Relaxed structures: LiNbO3

Superlattices of LiNbO3 and LiTaO3 were built with (0001) interfaces. Each has n planes of Nb and then n of Ta, and n was varied. Each stands free: its atoms and lattice relaxed, so the two kinds of layer share one in-plane lattice. The two pure crystals are given unstrained, in the same structure.

Li2TaNbO6 (R3), 1 + 1 superlattice, relaxed in PBE (VASP):
{"group": "R3", "cell": {"a": 5.189, "c": 13.96}, "sites": [["Li", "3a", 0, 0, 0.2221], ["Li", "3a", 0, 0, 0.7176], ["Nb", "3a", 0, 0, 0.5015], ["O", "9b", 0.0087, 0.6265, 0.7687], ["O", "9b", 0.01, 0.3814, 0.2689], ["Ta", "3a", 0, 0, 0.0023]]}

Li2TaNbO6 (R3), 2 + 2 superlattice, relaxed in PBE (VASP):
{"group": "R3", "cell": {"a": 5.189, "c": 27.916}, "sites": [["Li", "3a", 0, 0, 0.1396], ["Li", "3a", 0, 0, 0.3915], ["Li", "3a", 0, 0, 0.6405], ["Li", "3a", 0, 0, 0.8887], ["Nb", "3a", 0, 0, 0.2492], ["Nb", "3a", 0, 0, 0.4993], ["O", "9b", 0.0084, 0.627, 0.8657], ["O", "9b", 0.0089, 0.3824, 0.6156], ["O", "9b", 0.0097, 0.3811, 0.1156], ["O", "9b", 0.0103, 0.6281, 0.3655], ["Ta", "3a", 0, 0, 0.7489], ["Ta", "3a", 0, 0, 0.9988]]}
